Relaxed structures: Th2P2SeS

In Th2P2SeS at 3 GPa, every P atom was replaced by As or Sb. Each began in the structure of Th2P2SeS, and the atoms and the lattice relaxed at 3 GPa within its symmetry.

Th2As2SeS (P21/m), at 3 GPa, relaxed in r2SCAN:
{"group": "P2_1/m", "cell": {"a": 8.104, "b": 4.048, "c": 8.347, "beta": 90.06}, "sites": [["As", "2e", 0.1222, 0.25, 0.0035], ["As", "2e", 0.3721, 0.75, 0.0029], ["S", "2e", 0.1249, 0.75, 0.6332], ["Se", "2e", 0.3749, 0.25, 0.3687], ["Th", "2e", 0.1181, 0.75, 0.2772], ["Th", "2e", 0.3683, 0.25, 0.7324]]}

Th2As2SeS (P21/m), at 3 GPa, relaxed in PBEsol:
{"group": "P2_1/m", "cell": {"a": 7.987, "b": 3.988, "c": 8.248, "beta": 90.06}, "sites": [["As", "2e", 0.123, 0.25, 0.0035], ["As", "2e", 0.3731, 0.75, 0.0036], ["S", "2e", 0.1253, 0.75, 0.6358], ["Se", "2e", 0.3754, 0.25, 0.3651], ["Th", "2e", 0.1173, 0.75, 0.2821], ["Th", "2e", 0.3673, 0.25, 0.7268]]}

Th2Sb2SeS (P21/m), at 3 GPa, relaxed in r2SCAN:
{"group": "P2_1/m", "cell": {"a": 8.389, "b": 4.189, "c": 8.613, "beta": 90.07}, "sites": [["S", "2e", 0.1249, 0.75, 0.6325], ["Sb", "2e", 0.1239, 0.25, 0.0044], ["Sb", "2e", 0.3742, 0.75, 0.0045], ["Se", "2e", 0.3751, 0.25, 0.3671], ["Th", "2e", 0.1156, 0.75, 0.2979], ["Th", "2e", 0.3652, 0.25, 0.7111]]}

Th2Sb2SeS (P21/m), at 3 GPa, relaxed in PBEsol:
{"group": "P2_1/m", "cell": {"a": 8.306, "b": 4.123, "c": 8.468, "beta": 90.07}, "sites": [["S", "2e", 0.1261, 0.75, 0.6387], ["Sb", "2e", 0.1238, 0.25, 0.005], ["Sb", "2e", 0.3741, 0.75, 0.0058], ["Se", "2e", 0.376, 0.25, 0.3619], ["Th", "2e", 0.1142, 0.75, 0.3035], ["Th", "2e", 0.364, 0.25, 0.7073]]}
